Relaxed structures: Cl

Hydrostatic pressure was applied to Cl. The atoms and the lattice relaxed at each pressure.

Cl (Cmce), relaxed in HSE06+D3 (VASP):
{"group": "Cmce", "cell": {"a": 6.757, "b": 4.434, "c": 8.433}, "sites": [["Cl", "8f", 0, 0.1109, 0.1013]]}

Cl (Cmce), relaxed in rVV10 (our DFT code):
{"group": "Cmce", "cell": {"a": 6.348, "b": 3.991, "c": 8.051}, "sites": [["Cl", "8f", 0, 0.1312, 0.1106]]}

Cl (Cmce), relaxed in r2SCAN+D3(BJ) (our DFT code):
{"group": "Cmce", "cell": {"a": 6.347, "b": 4.059, "c": 8.185}, "sites": [["Cl", "8f", 0, 0.1223, 0.1069]]}

Cl (Cmce), relaxed in optB86b-vdW (VASP):
{"group": "Cmce", "cell": {"a": 6.271, "b": 4.006, "c": 8.033}, "sites": [["Cl", "8f", 0, 0.1292, 0.1092]]}

Cl (Cmce), relaxed in BLYP+D3 (SIESTA):
{"group": "Cmce", "cell": {"a": 6.359, "b": 4.254, "c": 8.193}, "sites": [["Cl", "8f", 0, 0.1307, 0.1088]]}

Cl (Cmce), at 2 GPa, relaxed in HSE06+D3 (VASP):
{"group": "Cmce", "cell": {"a": 6.115, "b": 4.086, "c": 8.04}, "sites": [["Cl", "8f", 0, 0.1228, 0.1054]]}

Cl (Cmce), at 2 GPa, relaxed in rVV10 (our DFT code):
{"group": "Cmce", "cell": {"a": 6.016, "b": 3.868, "c": 7.906}, "sites": [["Cl", "8f", 0, 0.1376, 0.1121]]}

Cl (Cmce), at 2 GPa, relaxed in r2SCAN+D3(BJ) (our DFT code):
{"group": "Cmce", "cell": {"a": 5.976, "b": 3.89, "c": 7.97}, "sites": [["Cl", "8f", 0, 0.1301, 0.1093]]}

Cl (Cmce), at 2 GPa, relaxed in optB86b-vdW (VASP):
{"group": "Cmce", "cell": {"a": 5.944, "b": 3.85, "c": 7.865}, "sites": [["Cl", "8f", 0, 0.1363, 0.1114]]}

Cl (Cmce), at 2 GPa, relaxed in BLYP+D3 (SIESTA):
{"group": "Cmce", "cell": {"a": 6.129, "b": 4.034, "c": 7.988}, "sites": [["Cl", "8f", 0, 0.1366, 0.1123]]}

Cl (Cmce), at 4 GPa, relaxed in HSE06+D3 (VASP):
{"group": "Cmce", "cell": {"a": 5.854, "b": 3.942, "c": 7.878}, "sites": [["Cl", "8f", 0, 0.1281, 0.1073]]}

Cl (Cmce), at 4 GPa, relaxed in rVV10 (our DFT code):
{"group": "Cmce", "cell": {"a": 5.834, "b": 3.79, "c": 7.811}, "sites": [["Cl", "8f", 0, 0.1418, 0.1131]]}

Cl (Cmce), at 4 GPa, relaxed in r2SCAN+D3(BJ) (our DFT code):
{"group": "Cmce", "cell": {"a": 5.791, "b": 3.791, "c": 7.85}, "sites": [["Cl", "8f", 0, 0.1347, 0.1106]]}

Cl (Cmce), at 4 GPa, relaxed in optB86b-vdW (VASP):
{"group": "Cmce", "cell": {"a": 5.765, "b": 3.756, "c": 7.765}, "sites": [["Cl", "8f", 0, 0.1409, 0.1126]]}

Cl (Cmce), at 4 GPa, relaxed in BLYP+D3 (SIESTA):
{"group": "Cmce", "cell": {"a": 5.992, "b": 3.913, "c": 7.879}, "sites": [["Cl", "8f", 0, 0.1408, 0.1141]]}

Cl (Cmce), at 8 GPa, relaxed in HSE06+D3 (VASP):
{"group": "Cmce", "cell": {"a": 5.571, "b": 3.764, "c": 7.693}, "sites": [["Cl", "8f", 0, 0.1347, 0.1095]]}

Cl (Cmce), at 8 GPa, relaxed in rVV10 (our DFT code):
{"group": "Cmce", "cell": {"a": 5.606, "b": 3.678, "c": 7.682}, "sites": [["Cl", "8f", 0, 0.1475, 0.1145]]}

Cl (Cmce), at 8 GPa, relaxed in r2SCAN+D3(BJ) (our DFT code):
{"group": "Cmce", "cell": {"a": 5.567, "b": 3.66, "c": 7.698}, "sites": [["Cl", "8f", 0, 0.1408, 0.1125]]}

Cl (Cmce), at 8 GPa, relaxed in optB86b-vdW (VASP):
{"group": "Cmce", "cell": {"a": 5.542, "b": 3.632, "c": 7.632}, "sites": [["Cl", "8f", 0, 0.1471, 0.1142]]}

Cl (Cmce), at 8 GPa, relaxed in BLYP+D3 (SIESTA):
{"group": "Cmce", "cell": {"a": 5.8, "b": 3.764, "c": 7.73}, "sites": [["Cl", "8f", 0, 0.1476, 0.116]]}
